Monoclinic Cr2Br5 from first principles

This crystal was modelled from Cr2Cl5 (C2/c; itself made from Cr2F5 by substitution) by replacing Cl by Br.

Structure relaxed by PBE in our DFT code. Also run on that structure: the hybrid HSE03 (VASP). Relaxed separately: the machine-learned potential MACE-MPA-0.

Computing times, on virtual CPUs of a shared Intel Xeon (Granite Rapids) server
Method | k-points | One run
PBE (our DFT code) | 4×4×3 | 2.6 min on 2 CPUs
r2SCAN (our DFT code) | 4×4×3 | 3.7 min on 2 CPUs
HSE03 (VASP) | 2×2×2 | not given
MACE-MPA-0 | n/a | under 1 s on 1 CPU
One run is the wall time to compute the 14-atom cell from scratch, at fixed geometry with those k-points, plus any analysis of its bands, orbitals and charges, which differs between methods.

The HSE03 k-mesh misses a band edge, which was reached by a step of 0.12 eV along the PBE bands. The formation energy's elemental references include the Br2 molecule. Bulk Cr2Br5 was computed with parallel spins. At its relaxed geometry under PBE, the lower of two antiparallel starts ends about 20 meV per magnetic atom higher, and no other order was tried.

Property | PBE | HSE03 | MACE-MPA-0
Band gap (eV) | 0.24 | 1.02 | n/a
Formation energy (eV/atom) | −0.675 | n/a | −0.752
Spin moment per atom (μB) | 1.00 | 1.00 | n/a
Volume per atom (Å³) | 27.74 | n/a | 27.93
Highest TO phonon at Γ (cm⁻¹) | 251 | n/a | 238

The PBE gap is so narrow that the bands may be crossed or inverted. Local-orbital LDA in the program CP2K disagrees on the volume per atom, giving 24.77 Å³.

At 0 K, PBE finds a vibration that is very soft or unstable.

data_Cr2Br5
_symmetry_space_group_name_H-M 'C2/c'
_symmetry_Int_Tables_number 15
_cell_length_a 10.472
_cell_length_b 9.484
_cell_length_c 9.144
_cell_angle_alpha 90
_cell_angle_beta 121.22
_cell_angle_gamma 90
loop_
_atom_site_label
_atom_site_fract_x
_atom_site_fract_y
_atom_site_fract_z
Br1 0.1574 0.001 0.4514
Br2 0 0.6599 0.25
Br3 0.1304 0.2885 0.1804
Cr1 0.25 0.75 0
Cr2 0.25 0.25 0